Relaxed structures: Pb2SeTe

In Pb2SeTe, one Se atom in 8 was replaced by P, S or Bi. All runs used one cell of 32 atoms, in which the atoms and the lattice relaxed.

P substituting for Se in Pb2SeTe (Pmm2), 1 in 8, relaxed in r2SCAN:
{"group": "Fmm2", "cell": {"a": 12.654, "b": 17.818, "c": 18.442}, "sites": [["P", "4a", 0, 0, 0.2354], ["Pb", "8b", 0.25, 0.25, 0.2358], ["Pb", "8b", 0.25, 0.25, 0.4847], ["Pb", "8c", 0, 0.117, 0.1337], ["Pb", "8c", 0, 0.1221, 0.6282], ["Pb", "8c", 0, 0.1223, 0.3724], ["Pb", "8c", 0, 0.1256, 0.8751], ["Pb", "8d", 0.2322, 0, 0.2363], ["Pb", "8d", 0.2492, 0, 0.9854], ["Se", "4a", 0, 0, 0.4817], ["Se", "4a", 0, 0, 0.7316], ["Se", "4a", 0, 0, 0.9824], ["Se", "8c", 0, 0.2484, 0.4772], ["Se", "8c", 0, 0.2498, 0.2326], ["Te", "16e", 0.2492, 0.1255, 0.1074], ["Te", "16e", 0.25, 0.125, 0.8577]]}

P substituting for Se in Pb2SeTe (Pmm2), 1 in 8, relaxed in PBEsol:
{"group": "Fmm2", "cell": {"a": 12.501, "b": 17.631, "c": 17.991}, "sites": [["P", "4a", 0, 0, 0.238], ["Pb", "8b", 0.25, 0.25, 0.2352], ["Pb", "8b", 0.25, 0.25, 0.4843], ["Pb", "8c", 0, 0.1164, 0.1309], ["Pb", "8c", 0, 0.122, 0.369], ["Pb", "8c", 0, 0.1222, 0.6247], ["Pb", "8c", 0, 0.1265, 0.873], ["Pb", "8d", 0.2348, 0, 0.2352], ["Pb", "8d", 0.2496, 0, 0.9851], ["Se", "4a", 0, 0, 0.4847], ["Se", "4a", 0, 0, 0.734], ["Se", "4a", 0, 0, 0.9855], ["Se", "8c", 0, 0.2479, 0.4806], ["Se", "8c", 0, 0.2499, 0.2351], ["Te", "16e", 0.2495, 0.1255, 0.1082], ["Te", "16e", 0.2497, 0.1248, 0.8583]]}

S substituting for Se in Pb2SeTe (Pmm2), 1 in 8, relaxed in r2SCAN:
{"group": "Fmm2", "cell": {"a": 12.711, "b": 17.918, "c": 18.346}, "sites": [["Pb", "8b", 0.25, 0.25, 0.236], ["Pb", "8b", 0.25, 0.25, 0.4861], ["Pb", "8c", 0, 0.1203, 0.1283], ["Pb", "8c", 0, 0.125, 0.6266], ["Pb", "8c", 0, 0.1251, 0.8755], ["Pb", "8c", 0, 0.1261, 0.3759], ["Pb", "8d", 0.2456, 0, 0.236], ["Pb", "8d", 0.2489, 0, 0.4861], ["S", "4a", 0, 0, 0.2279], ["Se", "4a", 0, 0, 0.4824], ["Se", "4a", 0, 0, 0.7324], ["Se", "4a", 0, 0, 0.9825], ["Se", "8c", 0, 0.249, 0.2327], ["Se", "8c", 0, 0.2492, 0.4813], ["Te", "16e", 0.25, 0.125, 0.1076], ["Te", "16e", 0.25, 0.1248, 0.8574]]}

S substituting for Se in Pb2SeTe (Pmm2), 1 in 8, relaxed in PBEsol:
{"group": "Fmm2", "cell": {"a": 12.546, "b": 17.729, "c": 17.938}, "sites": [["Pb", "8b", 0.25, 0.25, 0.2355], ["Pb", "8b", 0.25, 0.25, 0.4853], ["Pb", "8c", 0, 0.1199, 0.1258], ["Pb", "8c", 0, 0.1245, 0.6233], ["Pb", "8c", 0, 0.1255, 0.8723], ["Pb", "8c", 0, 0.1264, 0.3731], ["Pb", "8d", 0.245, 0, 0.2353], ["Pb", "8d", 0.2495, 0, 0.4856], ["S", "4a", 0, 0, 0.2307], ["Se", "4a", 0, 0, 0.4853], ["Se", "4a", 0, 0, 0.7349], ["Se", "4a", 0, 0, 0.9852], ["Se", "8c", 0, 0.2491, 0.4838], ["Se", "8c", 0, 0.2492, 0.2354], ["Te", "16e", 0.2499, 0.1252, 0.1084], ["Te", "16e", 0.2499, 0.1247, 0.8584]]}

Bi substituting for Se in Pb2SeTe (Pmm2), 1 in 8, relaxed in r2SCAN:
{"group": "Fmm2", "cell": {"a": 12.774, "b": 18.028, "c": 18.315}, "sites": [["Bi", "4a", 0, 0, 0.2365], ["Pb", "8b", 0.25, 0.25, 0.237], ["Pb", "8b", 0.25, 0.25, 0.4859], ["Pb", "8c", 0, 0.12, 0.3755], ["Pb", "8c", 0, 0.1244, 0.8752], ["Pb", "8c", 0, 0.1247, 0.6243], ["Pb", "8c", 0, 0.1358, 0.1198], ["Pb", "8d", 0.2443, 0, 0.7361], ["Pb", "8d", 0.2469, 0, 0.9872], ["Se", "4a", 0, 0, 0.4835], ["Se", "4a", 0, 0, 0.7323], ["Se", "4a", 0, 0, 0.9805], ["Se", "8c", 0, 0.2468, 0.731], ["Se", "8c", 0, 0.2479, 0.9845], ["Te", "16e", 0.2498, 0.1252, 0.8589], ["Te", "16e", 0.2498, 0.1254, 0.6083]]}

Bi substituting for Se in Pb2SeTe (Pmm2), 1 in 8, relaxed in PBEsol:
{"group": "Fmm2", "cell": {"a": 12.607, "b": 17.814, "c": 17.927}, "sites": [["Bi", "4a", 0, 0, 0.237], ["Pb", "8b", 0.25, 0.25, 0.2364], ["Pb", "8b", 0.25, 0.25, 0.4852], ["Pb", "8c", 0, 0.122, 0.374], ["Pb", "8c", 0, 0.1234, 0.8714], ["Pb", "8c", 0, 0.126, 0.6216], ["Pb", "8c", 0, 0.1345, 0.117], ["Pb", "8d", 0.2433, 0, 0.7352], ["Pb", "8d", 0.2482, 0, 0.9865], ["Se", "4a", 0, 0, 0.4867], ["Se", "4a", 0, 0, 0.7356], ["Se", "4a", 0, 0, 0.9834], ["Se", "8c", 0, 0.2478, 0.7344], ["Se", "8c", 0, 0.249, 0.9864], ["Te", "16e", 0.2497, 0.1255, 0.6092], ["Te", "16e", 0.2498, 0.125, 0.8596]]}
